Relaxed structures: YScSe2

Films of YScSe2 with (11-20) faces were cut to different thicknesses. Each has the bulk's composition, and bare surfaces. Indices refer to the conventional cell of the ordered crystal (R3m). The in-plane lattice was held at the bulk's, and all atoms relaxed.

The (11-20) surface of YScSe2 (R3m), 3.8 Å film, relaxed in r2SCAN:
8
Lattice="7.2052 -0.0083 0 -2.0793 6.386 0 0 0 14.9118" pbc="T T F"
Se 3.617 4.417 6.227
Se 0.041 5.897 6.227
Sc 2.869 1.964 6.968
Y 6.991 0.363 7.456
Y 5.952 3.556 7.456
Sc 1.829 5.157 7.943
Se 4.656 1.224 8.684
Se 1.081 2.704 8.685

The (11-20) surface of YScSe2 (R3m), 3.8 Å film, relaxed in PBEsol:
8
Lattice="7.1309 0.0003 0 -2.0504 6.2971 0 0 0 14.9118" pbc="T T F"
Se 3.584 4.381 6.231
Se 0.049 5.799 6.23
Sc 2.841 1.941 6.959
Y 6.921 0.365 7.458
Y 5.895 3.514 7.454
Sc 1.816 5.09 7.953
Se 4.609 1.232 8.681
Se 1.074 2.65 8.682

The (11-20) surface of YScSe2 (R3m), 5.7 Å film, relaxed in r2SCAN:
12
Lattice="7.2052 -0.0083 0 -2.0793 6.386 0 0 0 16.8237" pbc="T T F"
Se -0.002 5.964 6.301
Se 3.569 4.566 6.43
Y -1.091 3.464 6.719
Sc 2.784 2.043 6.782
Se 4.77 1.442 8.412
Se 0.907 2.614 8.412
Sc 1.674 5.188 8.412
Y 5.154 6.205 8.412
Sc 2.784 2.043 10.042
Y -1.091 3.464 10.105
Se 3.569 4.566 10.393
Se -0.002 5.964 10.523

The (11-20) surface of YScSe2 (R3m), 5.7 Å film, relaxed in PBEsol:
12
Lattice="7.1309 0.0003 0 -2.0504 6.2971 0 0 0 16.8237" pbc="T T F"
Se -0.001 5.873 6.31
Se 3.548 4.529 6.467
Y -1.072 3.391 6.714
Sc 2.754 2.023 6.792
Se 4.719 1.437 8.412
Se 0.893 2.576 8.412
Sc 1.655 5.115 8.412
Y 5.118 6.143 8.412
Sc 2.754 2.023 10.032
Y -1.072 3.391 10.11
Se 3.548 4.529 10.357
Se -0.001 5.873 10.514

The (11-20) surface of YScSe2 (R3m), 7.6 Å film, relaxed in r2SCAN:
16
Lattice="7.2052 -0.0083 0 -2.0793 6.386 0 0 0 18.7355" pbc="T T F"
Se -0.004 5.969 6.245
Se 3.597 4.53 6.402
Y -1.065 3.44 6.747
Sc 2.756 2.051 6.832
Sc 1.676 5.233 8.283
Y 5.121 6.311 8.302
Se 4.722 1.48 8.439
Se 0.948 2.663 8.498
Se -0.091 5.856 10.238
Se 3.682 4.673 10.297
Y 6.161 3.118 10.434
Sc 2.716 2.04 10.453
Sc 1.717 5.244 11.903
Y -0.025 0.247 11.988
Se 4.637 1.337 12.334
Se 1.035 2.776 12.49

The (11-20) surface of YScSe2 (R3m), 7.6 Å film, relaxed in PBEsol:
16
Lattice="7.1309 0.0003 0 -2.0504 6.2971 0 0 0 18.7355" pbc="T T F"
Se -0.009 5.883 6.266
Se 3.581 4.493 6.45
Y -1.044 3.363 6.762
Sc 2.733 2.032 6.881
Sc 1.664 5.161 8.295
Y 5.074 6.24 8.297
Se 4.68 1.476 8.478
Se 0.927 2.623 8.525
Se -0.098 5.771 10.21
Se 3.655 4.624 10.258
Sc 2.689 2.012 10.441
Y 6.1 3.091 10.439
Sc 1.708 5.181 11.854
Y -0.019 0.215 11.973
Se 4.606 1.345 12.286
Se 1.016 2.734 12.469

The (11-20) surface of YScSe2 (R3m), 9.6 Å film, relaxed in r2SCAN:
20
Lattice="7.2052 -0.0083 0 -2.0793 6.386 0 0 0 20.6474" pbc="T T F"
Se -0.024 5.979 6.259
Se 3.574 4.561 6.402
Y -1.092 3.458 6.731
Sc 2.797 2.048 6.785
Sc 1.673 5.224 8.281
Y 5.132 6.263 8.348
Se 4.736 1.474 8.411
Se 0.949 2.63 8.428
Sc 2.762 2.071 10.324
Y 6.135 3.24 10.324
Se 3.602 4.716 10.324
Se -0.008 5.892 10.324
Se 4.736 1.474 12.237
Se 0.949 2.63 12.22
Y 5.132 6.263 12.3
Sc 1.673 5.224 12.366
Sc 2.797 2.048 13.862
Y -1.092 3.458 13.916
Se 3.574 4.561 14.245
Se -0.024 5.979 14.388

The (11-20) surface of YScSe2 (R3m), 9.6 Å film, relaxed in PBEsol:
20
Lattice="7.1309 0.0003 0 -2.0504 6.2971 0 0 0 20.6474" pbc="T T F"
Se -0.024 5.885 6.299
Se 3.561 4.527 6.471
Sc 2.772 2.027 6.832
Y -1.071 3.377 6.75
Sc 1.657 5.155 8.319
Y 5.088 6.203 8.367
Se 4.691 1.465 8.451
Se 0.935 2.595 8.458
Sc 2.732 2.044 10.324
Y 6.076 3.194 10.324
Se 3.578 4.665 10.324
Se -0.023 5.806 10.324
Se 4.691 1.465 12.197
Se 0.935 2.595 12.19
Sc 1.657 5.155 12.328
Y 5.088 6.203 12.28
Sc 2.772 2.027 13.816
Y -1.071 3.377 13.897
Se 3.561 4.527 14.176
Se -0.024 5.885 14.349
